Relaxed structures from a DFT study of Fe on Ga's site in GaAs (F-43m); neutral

They can include metastable forms, forms that only their symmetry keeps from distorting, and reference structures, such as a clean host or a free molecule. Many lattices were held, and may come from another functional.

A supercell with the defect (32 As, 1 Fe and 31 Ga atoms, net moment 5 μB), relaxed in r2SCAN:
64
Lattice="0 11.3437 0 -11.3437 0 0 0 0 11.3437" pbc="T T T"
Ga -5.672 0 0
Ga -8.511 2.833 0.005
Ga -5.672 5.671 0
Ga 0 5.672 0.001
Ga -2.833 8.51 0.005
Fe 0 11.342 0
As -9.943 1.4 1.401
As -4.251 1.417 1.417
As -7.089 4.254 1.42
As -1.416 4.251 1.417
As -9.927 7.092 1.417
As -4.254 7.089 1.42
As -7.092 9.927 1.417
As -1.401 9.942 1.402
Ga -8.51 0.005 2.833
Ga -11.338 2.832 2.833
Ga -5.67 2.835 2.835
Ga -8.509 5.673 2.835
Ga -2.835 5.67 2.835
Ga -5.673 8.508 2.835
Ga -0.004 8.51 2.834
Ga -2.833 11.339 2.833
As -7.089 1.419 4.255
As -1.416 1.416 4.252
As -9.924 4.254 4.255
As -4.253 4.254 4.254
As -7.09 7.09 4.254
As -1.419 7.089 4.255
As -9.927 9.927 4.252
As -4.254 9.924 4.255
Ga -5.672 -0.001 5.672
Ga 0 0 5.672
Ga -8.509 2.835 5.674
Ga -2.835 2.835 5.67
Ga -5.672 5.672 5.672
Ga 0 5.671 5.672
Ga -8.509 8.509 5.67
Ga -2.835 8.508 5.674
As -9.927 1.416 7.093
As -4.254 1.419 7.089
As -7.09 4.254 7.09
As -1.419 4.254 7.09
As -9.924 7.089 7.09
As -4.253 7.09 7.09
As -7.089 9.924 7.09
As -1.417 9.927 7.093
Ga -2.833 0.005 8.511
Ga -5.673 2.835 8.509
Ga -0.005 2.832 8.511
Ga -8.509 5.67 8.509
Ga -2.835 5.673 8.509
Ga -11.339 8.51 8.511
Ga -5.67 8.509 8.509
Ga -8.51 11.339 8.511
As -7.092 1.416 9.928
As -1.401 1.4 9.943
As -9.927 4.251 9.928
As -4.254 4.254 9.925
As -7.089 7.089 9.925
As -1.417 7.092 9.927
As -9.942 9.941 9.943
As -4.251 9.927 9.927
Ga -2.833 2.833 11.339
Ga -8.51 8.51 11.34

A supercell with the defect (108 As, 1 Fe and 107 Ga atoms, net moment 5 μB), relaxed in r2SCAN:
216
Lattice="0 17.0155 0 -17.0155 0 0 0 0 17.0155" pbc="T T T"
Ga -11.345 0.001 -0.001
Ga -5.67 0 0
Ga -14.183 2.833 0.007
Ga -8.508 2.836 0
Ga -11.343 5.672 -0.001
Ga -5.672 5.672 0.001
Ga 0.001 5.67 -0.001
Ga -14.18 8.508 0
Ga -8.507 8.508 0.001
Ga -2.835 8.508 0
Ga -11.343 11.344 0.002
Ga -5.671 11.344 -0.001
Ga 0 11.345 0
Ga -8.507 14.18 0
Ga -2.831 14.184 0.006
As -15.614 1.402 1.404
As -9.926 1.418 1.418
As -4.251 1.416 1.417
As -12.761 4.255 1.419
As -7.09 4.253 1.418
As -1.417 4.251 1.417
As -15.598 7.089 1.418
As -9.926 7.09 1.418
As -4.253 7.089 1.418
As -12.763 9.926 1.418
As -7.089 9.926 1.418
As -1.418 9.926 1.418
As -15.599 12.765 1.417
As -9.926 12.762 1.418
As -4.254 12.762 1.419
As -12.764 15.599 1.417
As -7.089 15.598 1.418
As -1.395 15.62 1.395
Ga -14.182 0.005 2.833
Ga -8.507 0 2.835
Ga -17.011 2.833 2.833
Ga -11.343 2.836 2.835
Ga -5.67 2.835 2.835
Ga -14.179 5.672 2.836
Ga -8.507 5.672 2.836
Ga -2.835 5.67 2.835
Ga -11.344 8.508 2.836
Ga -5.671 8.508 2.836
Ga 0 8.508 2.835
Ga -14.181 11.346 2.835
Ga -8.508 11.344 2.836
Ga -2.836 11.344 2.836
Ga -11.345 14.181 2.835
Ga -5.671 14.18 2.836
Ga -0.006 14.184 2.832
Ga -2.831 17.009 2.831
As -12.761 1.419 4.255
As -7.09 1.418 4.253
As -1.417 1.416 4.251
As -15.596 4.254 4.255
As -9.926 4.254 4.254
As -4.253 4.253 4.253
As -12.762 7.09 4.254
As -7.09 7.09 4.254
As -1.418 7.089 4.253
As -15.598 9.926 4.253
As -9.926 9.926 4.254
As -4.254 9.926 4.254
As -12.763 12.762 4.253
As -7.09 12.762 4.254
As -1.419 12.762 4.254
As -15.599 15.598 4.251
As -9.926 15.597 4.253
As -4.254 15.597 4.254
Ga -11.343 -0.002 5.672
Ga -5.671 0.001 5.671
Ga 0 0 5.67
Ga -14.18 2.836 5.673
Ga -8.507 2.836 5.671
Ga -2.835 2.835 5.67
Ga -11.344 5.672 5.672
Ga -5.671 5.671 5.671
Ga -0.002 5.672 5.672
Ga -14.18 8.508 5.671
Ga -8.508 8.508 5.672
Ga -2.836 8.508 5.671
Ga -11.344 11.344 5.671
Ga -5.672 11.344 5.672
Ga 0.001 11.344 5.671
Ga -14.181 14.181 5.67
Ga -8.508 14.18 5.671
Ga -2.836 14.18 5.671
As -15.598 1.417 7.09
As -9.926 1.418 7.09
As -4.253 1.418 7.089
As -12.762 4.254 7.09
As -7.09 4.254 7.09
As -1.418 4.253 7.09
As -15.597 7.089 7.09
As -9.926 7.09 7.09
As -4.254 7.09 7.09
As -12.762 9.926 7.09
As -7.09 9.926 7.09
As -1.418 9.926 7.089
As -15.598 12.762 7.09
As -9.926 12.762 7.09
As -4.254 12.762 7.09
As -12.763 15.597 7.09
As -7.089 15.598 7.089
As -1.418 15.598 7.089
Ga -14.18 0 8.508
Ga -8.507 -0.001 8.507
Ga -2.835 0 8.507
Ga -11.344 2.836 8.509
Ga -5.671 2.836 8.507
Ga 0 2.836 8.508
Ga -14.18 5.671 8.509
Ga -8.508 5.672 8.508
Ga -2.836 5.672 8.507
Ga -11.344 8.508 8.508
Ga -5.672 8.508 8.508
Ga -0.001 8.508 8.507
Ga -14.18 11.344 8.507
Ga -8.508 11.344 8.508
Ga -2.836 11.344 8.508
Ga -11.344 14.18 8.507
Ga -5.671 14.18 8.508
Ga 0 14.18 8.507
As -12.763 1.418 9.927
As -7.09 1.418 9.926
As -1.418 1.418 9.926
As -15.598 4.253 9.927
As -9.926 4.254 9.926
As -4.254 4.254 9.926
As -12.762 7.089 9.926
As -7.09 7.09 9.926
As -1.418 7.09 9.926
As -15.597 9.925 9.926
As -9.926 9.925 9.926
As -4.254 9.926 9.926
As -12.762 12.761 9.926
As -7.09 12.762 9.926
As -1.418 12.762 9.926
As -15.598 15.598 9.926
As -9.926 15.598 9.926
As -4.253 15.597 9.926
Ga -11.343 0.001 11.343
Ga -5.672 -0.002 11.343
Ga 0.001 0.001 11.345
Ga -14.181 2.834 11.346
Ga -8.509 2.836 11.344
Ga -2.836 2.836 11.343
Ga -11.344 5.671 11.344
Ga -5.672 5.672 11.344
Ga 0.001 5.672 11.343
Ga -14.18 8.507 11.344
Ga -8.508 8.508 11.344
Ga -2.836 8.508 11.344
Ga -11.344 11.344 11.344
Ga -5.671 11.344 11.344
Ga -0.002 11.344 11.343
Ga -14.179 14.18 11.343
Ga -8.507 14.18 11.344
Ga -2.835 14.181 11.345
As -15.599 1.416 12.766
As -9.927 1.418 12.763
As -4.255 1.419 12.761
As -12.763 4.253 12.763
As -7.091 4.254 12.762
As -1.419 4.255 12.761
As -15.598 7.089 12.763
As -9.926 7.089 12.762
As -4.254 7.09 12.762
As -12.762 9.925 12.762
As -7.09 9.926 12.762
As -1.418 9.926 12.763
As -15.596 12.76 12.761
As -9.926 12.761 12.762
As -4.253 12.762 12.763
As -12.761 15.596 12.761
As -7.09 15.597 12.763
As -1.417 15.599 12.764
Ga -8.508 0 14.18
Ga -2.833 0.005 14.182
Ga -11.346 2.834 14.181
Ga -5.673 2.836 14.18
Ga -0.007 2.833 14.183
Ga -14.181 5.669 14.181
Ga -8.509 5.671 14.18
Ga -2.836 5.672 14.179
Ga -11.344 8.507 14.18
Ga -5.671 8.508 14.18
Ga 0 8.508 14.18
Ga -14.18 11.343 14.18
Ga -8.507 11.344 14.18
Ga -2.835 11.346 14.181
Ga -17.011 14.182 14.182
Ga -11.344 14.18 14.179
Ga -5.67 14.181 14.181
Ga -14.183 17.008 14.183
As -12.766 1.416 15.599
As -7.09 1.417 15.598
As -1.404 1.402 15.614
As -15.599 4.25 15.599
As -9.927 4.253 15.598
As -4.255 4.254 15.596
As -12.763 7.089 15.598
As -7.09 7.089 15.597
As -1.418 7.089 15.598
As -15.598 9.925 15.598
As -9.926 9.925 15.597
As -4.253 9.926 15.598
As -12.761 12.76 15.596
As -7.09 12.762 15.598
As -1.417 12.765 15.599
As -15.614 15.612 15.614
As -9.926 15.598 15.598
As -4.251 15.598 15.599
Fe -17.012 0.004 17.012
Ga -2.833 2.833 17.011
Ga -14.182 14.182 17.011

A supercell with the defect (32 As, 1 Fe and 31 Ga atoms, net moment 5 μB), relaxed in HSE06 with r2SCAN's correction to the forces for the k-mesh:
64
Lattice="0 11.3332 0 -11.3332 0 0 0 0 11.3332" pbc="T T T"
Ga -5.666 0 0
Ga -8.498 2.836 0
Ga -5.667 5.665 -0.001
Ga 0 5.667 0.001
Ga -8.502 8.501 -0.001
Ga -2.835 8.498 0.008
Fe -0.003 11.329 0.003
As -9.92 1.413 1.405
As -4.247 1.415 1.416
As -1.416 4.249 1.415
As -7.081 4.252 1.417
As -9.919 7.086 1.417
As -4.254 7.079 1.419
As -7.084 9.918 1.416
As -1.417 9.916 1.417
Ga -8.502 0.002 2.832
Ga -11.332 2.831 2.832
Ga -5.665 2.832 2.832
Ga -8.501 5.668 2.832
Ga -2.834 5.664 2.833
Ga -5.669 8.5 2.834
Ga -0.008 8.498 2.836
Ga -2.835 11.326 2.835
As -7.082 1.418 4.249
As -1.416 1.415 4.247
As -9.915 4.251 4.249
As -9.919 9.917 4.247
As -4.25 4.249 4.25
As -7.084 7.083 4.25
As -1.419 7.079 4.254
As -4.253 9.914 4.253
Ga -5.667 0 5.667
Ga 0 0 5.666
Ga -8.5 2.833 5.666
Ga -2.832 2.832 5.665
Ga -5.667 5.667 5.667
Ga 0.001 5.665 5.667
Ga -8.502 8.502 5.665
Ga -2.833 8.5 5.669
As -9.916 1.417 7.082
As -4.249 1.418 7.082
As -7.083 4.251 7.083
As -1.417 4.252 7.081
As -9.916 7.084 7.082
As -4.25 7.083 7.084
As -7.081 9.916 7.081
As -1.416 9.918 7.084
Ga -8.497 0 8.497
Ga -2.832 0.002 8.501
Ga -5.666 2.833 8.5
Ga -0.001 2.836 8.498
Ga -8.5 5.667 8.5
Ga -2.832 5.668 8.501
Ga -5.665 8.502 8.502
Ga 0.001 8.501 8.502
As -7.082 1.417 9.916
As -1.405 1.413 9.919
As -9.916 4.251 9.916
As -4.249 4.251 9.916
As -7.082 7.084 9.916
As -1.417 7.086 9.919
As -9.919 9.928 9.919
As -4.247 9.917 9.919
Ga -2.832 2.831 11.331

A supercell with the defect (32 As, 1 Fe and 31 Ga atoms, net moment 5 μB), relaxed in PBEsol with r2SCAN's correction to the forces for the k-mesh:
64
Lattice="0 11.3667 0 -11.3667 0 0 0 0 11.3667" pbc="T T T"
Ga -5.684 0 0
Ga -8.538 2.829 0.013
Ga -5.685 5.681 0.002
Ga 0 5.683 0
Ga -2.832 8.535 0.006
As -9.989 1.377 1.383
As -4.258 1.421 1.417
As -7.107 4.26 1.424
As -1.417 4.258 1.417
As -9.946 7.109 1.417
As -4.258 7.109 1.42
As -7.109 9.95 1.417
As -1.368 9.998 1.368
Ga -8.533 0.011 2.834
Ga -11.356 2.833 2.834
Ga -5.681 2.839 2.843
Ga -8.528 5.685 2.843
Ga -2.84 5.68 2.84
Ga -5.687 8.527 2.84
Ga -0.006 8.535 2.832
Ga -2.831 11.361 2.831
As -7.105 1.422 4.263
As -1.417 1.421 4.258
As -9.944 4.261 4.262
As -4.262 4.264 4.262
As -7.104 7.105 4.262
As -1.42 7.109 4.258
As -4.257 9.947 4.257
As -9.946 9.95 4.258
Ga 0 0 5.684
Ga -8.528 2.839 5.688
Ga -2.843 2.839 5.681
Ga -5.684 5.683 5.684
Ga -0.002 5.681 5.686
Ga -8.528 8.524 5.681
Ga -2.84 8.527 5.687
Ga -5.685 11.365 5.685
As -9.949 1.419 7.11
As -4.263 1.422 7.105
As -7.104 4.263 7.104
As -1.424 4.26 7.107
As -9.945 7.104 7.105
As -4.262 7.105 7.104
As -7.107 9.943 7.107
As -1.417 9.95 7.109
Ga -2.834 0.011 8.533
Ga -5.688 2.839 8.528
Ga -0.013 2.829 8.538
Ga -8.528 5.678 8.528
Ga -2.843 5.685 8.528
Ga -11.357 8.532 8.533
Ga -5.681 8.524 8.528
Ga -8.538 11.355 8.538
As -7.11 1.419 9.949
As -9.948 4.256 9.948
As -4.262 4.262 9.944
As -7.105 7.104 9.945
As -1.417 7.109 9.946
As -4.258 9.95 9.946
As -1.384 1.377 9.989
As -9.988 9.982 9.988
Fe -11.362 0.004 11.361
Ga -2.834 2.834 11.356
Ga -8.533 8.533 11.357
